Computed properties of KAgTe (P-6m2)

This crystal was derived from CsAgTe (P-6m2) by replacing Cs by K.

How was it computed?
r2SCAN: meta-GGA DFT (VASP), gave the structure
HSE06: hybrid DFT (VASP), relaxed for itself

Computing times, on virtual CPUs of a shared Intel Xeon server
Method | k-points | One run
r2SCAN (VASP) | 7×7×5 | 54 s on 1 CPU
r2SCAN+SOC (VASP) | 7×7×5 | 2.7 min on 4 CPUs
HSE06 (VASP) | 4×4×3 | 3.1 min on 2 CPUs
RPA@r2SCAN (VASP) | n/a | 1.7 h on 8 CPUs
One run is the wall time to compute the 3-atom cell from scratch, at fixed geometry with those k-points, plus any analysis of its bands, orbitals and charges, which differs between methods. Semilocal runs correct the energies, forces and stresses of HSE06 (VASP) for a coarse k-mesh, and a single run's time leaves them out. The RPA's time for a cell covers about twenty starts of its program, on the primitive cell and several k-meshes, which count as one run.

Spin-orbit coupling is left out of the gap, though the crystal holds Te. A mobility here is the drift mobility that phonons alone allow, with no impurities, defects or alloy disorder; a Hall mobility can be 0.6 to 2 times that. It is from the Boltzmann equation at the r2SCAN geometry, with bands fitted to a separate HSE06 run and spin–orbit coupling added. The phonons and couplings are PBEsol's, as the program for them takes no meta-GGA. The phonons are adjusted to match the speeds of sound and zone-centre vibrations of r2SCAN (VASP), and PBEsol's permittivity is lowered by a rule tuned to measured ones. In tests with r2SCAN the mobility was 0.7 to 1.2 times the highest measured one for the purest crystals (Si, Ge, GaAs and InP). Across 33 crystals this ratio was typically 1.3, as it was with PBEsol, and between 0.8 and 5 in four cases out of five. A change of under about 10% can be numerical. The HSE06 k-mesh is coarse, which can put its gap about 0.05 eV off.

Where are the atoms?
The crystal is hexagonal (P-6m2). Its primitive cell in POSCAR format:
KAgTe
1.0
4.7663 0 0
-2.3832 4.1278 0
0 0 4.9452
Ag Te K
1 1 1
Direct
0.3333 0.6667 0.5
0.6667 0.3333 0.5
0 0 0

What is known of its stability?
At 0 K, r2SCAN finds no imaginary vibration at the zone centre. The RPA's numerical error is about 5 meV per atom in a crystal with a clear gap and 15 in one without, or at times three times that, so it doesn't resolve smaller differences. In RPA@r2SCAN (VASP), at the r2SCAN geometry, this crystal's formation energy from the elements is −0.730 eV/atom.

What does the calculation predict?
Band gap (eV): r2SCAN gives 0.71, HSE06 gives 1.14
Formation energy (eV/atom): r2SCAN gives −0.755, HSE06 gives −0.762
Volume per atom (Å³): r2SCAN gives 32.43, HSE06 gives 33.13
Electron mobility at 300 K (mean over directions), in cm²/(V s): r2SCAN gives 475

In r2SCAN the gap is indirect; the valence edge is mainly Te p and Ag d; the conduction edge is mainly Ag s and Te s. All-electron PBEsol in the program FLEUR disagrees on the band gap, giving 0.24 eV. vdW-DF3-opt2 typically makes a semiconductor's gap 1.2 eV too narrow. VdW-DF3-opt2 in the program Quantum ESPRESSO disagrees on the band gap, giving 0.24 eV.